Computed properties of ZnCdC2O6 (R32)

This crystal was modelled from CdCO3 (R-3c) by making a 2 + 2 superlattice of Cd and Zn (0001) planes.

How was it computed?
Structure relaxed by PBEsol in the program Quantum ESPRESSO. Also run on that structure: the hybrid HSE06@PBE (GPAW). Relaxed separately: the machine-learned potential MACE-MPA-0.

Computing times, on virtual CPUs of a shared server
Method | k-points | One run
PBEsol (Quantum ESPRESSO) | 5×5×5 | 3.1 min on 4 CPUs
r2SCAN+D4 (VASP) | 5×5×5 | not given
HSE06@PBE (GPAW) | 3×3×3 | not given
MACE-MPA-0 | n/a | under 1 s on 1 CPU
One run is the wall time to compute the 20-atom cell from scratch, at fixed geometry with those k-points, plus any analysis of its bands, orbitals and charges, which differs between methods.

The HSE06@PBE k-mesh misses a band edge, which was reached by a step of 0.26 eV along the PBEsol bands. The formation energy's elemental references include diamond-cubic C. In PBEsol, the conduction edge lies off the points of symmetry and was only roughly located, which at times puts the electron mass 10% or more off.

Where are the atoms?
The crystal is trigonal, R32 (No. 155, hexagonal axes), with a = 4.790 Å, c = 31.275 Å. Its sites are C 6c (0, 0, 0.2559), 3a (0, 0, 0), 3b (0, 0, 1/2); O 18f (0.4123, 0.0509, 0.0779), 9d (0, 0.7299, 0), 9e (0, 0.7309, 1/2); Zn 6c (0, 0, 0.3713); Cd 6c (0, 0, 0.1209).

What is known of its stability?
At 0 K, MACE-MPA-0 finds no imaginary vibration in a supercell of 80 atoms.

What does the calculation predict?
Band gap (eV): PBEsol gives 3.15, HSE06@PBE gives 5.15
Formation energy (eV/atom): PBEsol gives −1.452, MACE-MPA-0 gives −1.548
Volume per atom (Å³): PBEsol gives 10.36, MACE-MPA-0 gives 10.90
Bulk modulus (GPa): MACE-MPA-0 gives 103
Harmonic-mean electron mass (m_e): PBEsol gives 0.710

In PBEsol the gap is indirect; the valence edge is mainly O p; the conduction edge is mainly Cd s and O s.